RbSmFeS3 (Cmcm)

The starting structure is that of CsCeCdSe3 (Cmcm), with Ce replaced by Sm, Cd replaced by Fe, Cs replaced by Rb, and Se replaced by S.

VASP relaxed the atoms and the lattice in PBE, with PBE PAW potentials (S, Fe_pv, Rb_sv, Sm_3), a 520 eV cutoff, Gaussian smearing of 0.05 eV and 3×3×2 k-points along the computed cell's own vectors. The spins are collinear and spin–orbit coupling is left out, so no moment has an orbital part. An atom's moment is the part within a sphere round it, so the atoms' moments needn't add up to the cell's. In a test, such moments on V to Ni lay typically 0.2 to 0.4 μB from measured ordered moments. In a test, a search of spin orders like the one below ended with antiparallel spins for three in four known antiferromagnets, and with parallel ones for seven in eight ferromagnets.

Computing times, on virtual CPUs of a shared Intel Xeon server
Method | k-points | Work | Runs | Total CPU time
PBE (VASP) | 3×3×2 | 1 cell of 24 atoms, relaxed | 8 | 6.8 h
A total includes any relaxation, mostly from another method's geometry, and further runs for band edges, spin states, other properties or references, whose cells and meshes can differ.

The 4f electrons of Sm are frozen in the core, as in Sm³⁺, so no computed moment includes theirs. By Hund's rules the free ion has 0.71 μB, from spin and orbit together, and a crystal's field can lower that. The PBE formation energy is against the pure elements, each relaxed by the same method. It includes the fitted corrections of Wang et al. (2021) that the Materials Project uses: −0.503 eV for each S. In a test on known compounds, such values lay typically 0.05 eV per atom from measured enthalpies, and over 0.18 in one case of ten. It doesn't show whether the crystal is stable against other compounds.

The crystal is orthorhombic (Cmcm). Its 24-atom cell in JSON:
{"lattice_angstrom": [[2.0228, -7.4856, 0.0], [8.0913, 0.0, 0.0], [0.0, 0.0, 10.6951]], "species": ["S", "S", "S", "S", "S", "S", "S", "S", "S", "S", "S", "S", "Fe", "Fe", "Fe", "Fe", "Rb", "Rb", "Rb", "Rb", "Sm", "Sm", "Sm", "Sm"], "fractional": [[0.1156, 0.4711, 0.75], [0.7664, 0.3084, 0.924], [0.2336, 0.1916, 0.424], [0.2336, 0.1916, 0.076], [0.7664, 0.3084, 0.576], [0.8844, 0.0289, 0.25], [0.1156, 0.9711, 0.75], [0.7664, 0.8084, 0.924], [0.2336, 0.6916, 0.424], [0.2336, 0.6916, 0.076], [0.7664, 0.8084, 0.576], [0.8844, 0.5289, 0.25], [0.9463, 0.2634, 0.75], [0.0537, 0.2366, 0.25], [0.9463, 0.7634, 0.75], [0.0537, 0.7366, 0.25], [0.4902, 0.1274, 0.75], [0.5098, 0.3726, 0.25], [0.4902, 0.6274, 0.75], [0.5098, 0.8726, 0.25], [0.0, 0.0, 0.5], [0.0, 0.0, 0.0], [0.0, 0.5, 0.5], [0.0, 0.5, 0.0]]}

Spin moments in μB, without the 4f electrons of Sm, in the same order of atoms:
PBE: 0.00 0.09 −0.09 −0.09 0.09 0.00 0.00 −0.09 0.09 0.09 −0.09 0.00 3.07 −3.07 −3.07 3.07 0.00 0.00 0.00 0.00 0.00 0.00 0.00 0.00

Property | Method and value
Net spin moment of the 24-atom cell, without the 4f electrons of Sm | PBE gives 0.00 μB
Formation energy | PBE gives −1.563 eV/atom
Volume | PBE gives 26.99 Å³ per atom

In PBE the state given has antiparallel spins that cancel, and no gap or one of under 0.1 eV. Its spins started with sizes of 5 μB on Fe. The cell was doubled to hold this order. The crystal was first relaxed from a start with parallel spins, and two other patterns of signs were then tried at that geometry. The lower lay 11 meV per atom of Fe below the first state, so it was relaxed in its turn and is the one given. The first had parallel spins, with a net moment of 16.01 μB for this cell. An order that wasn't tried may lie lower. The relaxation kept the symmetry of the atoms and their starting spins. Any distortions of under 0.02 Å were then averaged out.